Relaxed structures: ZrInSn

One point defect at a time was put into ZrInSn: Zr vacancy; In vacancy. The perfect cell has 36 atoms. Its lattice was held, and the atoms relaxed.

A neutral Zr vacancy in ZrInSn (Cmcm), 36-atom cell, relaxed in r2SCAN:
35
Lattice="-4.1701 0 8.3939 6.2551 -7.7871 0 6.2551 7.7871 0" pbc="T T T"
In 6.264 -3.947 1.024
Zr 8.34 -1.447 1.043
Sn 2.088 1.12 1.028
In 8.333 3.843 1.038
Zr 4.175 -1.438 1.076
Sn 6.324 1.121 1.136
Sn 10.349 1.137 1.127
In 4.169 3.839 1.056
Zr 6.247 6.368 1.053
In 4.173 -3.894 3.14
Sn 2.085 -1.073 3.148
Zr 0.031 1.418 3.141
In 2.085 3.918 3.148
Sn 4.154 6.673 3.145
Sn 6.271 -1.114 3.15
Zr 4.139 1.418 3.154
In 6.252 3.893 3.156
Sn 4.102 -6.666 5.16
In 6.256 -3.948 5.239
Zr -0.005 -1.438 5.219
Zr 4.178 -1.419 5.242
Sn 6.332 1.137 5.169
In 2.092 -3.944 5.257
Zr 8.341 -1.447 5.252
Sn 2.082 1.12 5.267
In 4.161 3.84 5.272
Zr 2.09 -6.384 7.309
In 0 -3.86 7.345
In 4.199 -3.842 7.327
Sn -2.068 -1.078 7.338
Sn 6.255 -1.025 7.345
Zr 0 1.416 7.345
Sn 2.068 -1.078 7.351
Zr 4.166 1.403 7.38
In 2.056 3.945 7.362

A neutral Zr vacancy in ZrInSn (Cmcm), 36-atom cell, relaxed in PBEsol:
35
Lattice="-4.1353 0 8.331 6.203 -7.6844 0 6.203 7.6844 0" pbc="T T T"
In 6.211 -3.892 1.018
Zr 8.27 -1.427 1.033
Sn 2.07 1.112 1.023
In 4.136 3.792 1.047
In 8.263 3.807 1.026
Zr 6.193 6.286 1.046
Zr 4.142 -1.414 1.067
Sn 6.285 1.118 1.13
Sn 10.25 1.13 1.129
In 4.137 -3.845 3.117
Sn 2.068 -1.069 3.124
Sn 6.22 -1.112 3.125
Zr 0.03 1.394 3.121
Zr 4.106 1.394 3.127
In 6.201 3.84 3.131
In 2.068 3.86 3.124
Sn 4.119 6.572 3.123
Sn 4.054 -6.567 5.118
Sn 6.292 1.13 5.12
In 2.076 -3.877 5.222
In 6.202 -3.892 5.201
Zr -0.007 -1.414 5.182
Zr 4.145 -1.399 5.202
Zr 8.271 -1.427 5.215
Sn 2.065 1.112 5.225
In 4.127 3.792 5.23
Zr 2.065 -6.304 7.269
In 0 -3.815 7.29
In 4.164 -3.798 7.276
Sn -2.053 -1.068 7.282
Sn 2.053 -1.068 7.297
Sn 6.203 -1.019 7.29
Zr 0 1.392 7.29
Zr 4.138 1.38 7.31
In 2.039 3.887 7.303

A neutral In vacancy in ZrInSn (Cmcm), 36-atom cell, relaxed in r2SCAN:
35
Lattice="-4.1701 0 8.3939 6.2551 -7.7871 0 6.2551 7.7871 0" pbc="T T T"
Zr 8.329 -1.322 0.982
Sn 6.252 1.105 1.043
Sn 10.414 1.123 1.035
In 6.48 -3.941 1.136
Zr 4.188 -1.415 1.066
Sn 2.095 1.144 1.084
In 8.336 3.837 1.058
Zr 6.249 6.389 1.059
In 3.844 3.856 1.329
In 4.221 -3.85 3.135
Sn 2.085 -1.137 3.148
Zr -0.042 1.32 3.139
Zr 8.34 1.432 3.148
Sn 4.11 6.611 3.143
Sn 6.315 -1.176 3.152
Zr 4.212 1.32 3.157
In 6.205 3.937 3.161
In 6.581 -3.931 4.966
In 2.089 -3.95 5.238
Zr -0.018 -1.415 5.229
Zr 4.177 -1.398 5.236
Sn 2.075 1.144 5.211
In 3.945 3.846 5.159
Sn 4.174 -6.682 5.252
Zr 8.352 -1.322 5.313
Sn 6.266 1.123 5.261
In 4.322 -3.84 7.209
In 0 -3.836 7.345
Sn 2.066 -1.118 7.32
Sn 6.255 -1.113 7.345
Zr 0 1.403 7.345
Zr 4.152 1.432 7.334
Zr 2.103 -6.355 7.356
Sn -2.066 -1.118 7.369
In 1.933 3.947 7.48

A neutral In vacancy in ZrInSn (Cmcm), 36-atom cell, relaxed in PBEsol:
35
Lattice="-4.1353 0 8.331 6.203 -7.6844 0 6.203 7.6844 0" pbc="T T T"
Zr 8.259 -1.303 0.975
Sn 6.198 1.103 1.035
Sn 10.327 1.122 1.024
In 8.264 3.798 1.046
In 6.434 -3.883 1.134
Zr 4.156 -1.397 1.059
Sn 2.079 1.125 1.076
Zr 6.193 6.307 1.053
In 3.796 3.811 1.342
In 4.181 -3.81 3.111
Sn 6.264 -1.154 3.128
Sn 2.068 -1.136 3.124
Zr -0.04 1.299 3.113
Zr 4.176 1.299 3.136
Zr 8.271 1.409 3.124
In 6.157 3.875 3.138
Sn 4.074 6.53 3.12
In 6.543 -3.874 4.906
In 3.905 3.801 5.115
Sn 4.141 -6.582 5.213
In 2.075 -3.886 5.203
Zr -0.021 -1.397 5.19
Zr 4.146 -1.378 5.196
Sn 2.056 1.125 5.172
Sn 6.214 1.122 5.225
Zr 8.282 -1.303 5.273
In 4.299 -3.795 7.15
Zr 2.09 -6.272 7.302
In 0 -3.796 7.29
Sn -2.05 -1.116 7.315
Sn 2.05 -1.116 7.265
Sn 6.203 -1.104 7.29
Zr 0 1.377 7.29
Zr 4.113 1.412 7.277
In 1.904 3.89 7.429
